Relaxed structures: Hf3SnO8

The Sn and Hf atoms of Hf3SnO8 were arranged in different patterns on the sites that they share. All patterns used one cell of 24 atoms with 8 of these sites, and the atoms and the lattice relaxed.

Hf3SnO8 (P-43m), relaxed in LDA (VASP):
{"group": "P-43m", "cell": {"a": 5.034}, "sites": [["Hf", "3d", 0, 0, 0.5], ["O", "4e", 0.2129, 0.2129, 0.7871], ["O", "4e", 0.2744, 0.2744, 0.2744], ["Sn", "1b", 0.5, 0.5, 0.5]]}

Hf3SnO8 (C2/c), unstable to distortion according to a learned potential, relaxed in LDA (VASP):
{"group": "C2/c", "cell": {"a": 10.067, "b": 9.985, "c": 7.143, "beta": 134.57}, "sites": [["Hf", "4e", 0, 0.0016, 0.75], ["Hf", "8f", 0.2497, 0.25, 0.7448], ["O", "8f", 0.0071, 0.3707, 0.0459], ["O", "8f", 0.0078, 0.1302, 0.5423], ["O", "8f", 0.2108, 0.1305, 0.4535], ["O", "8f", 0.2172, 0.3722, 0.9593], ["Sn", "4e", 0, 0.4976, 0.75]]}
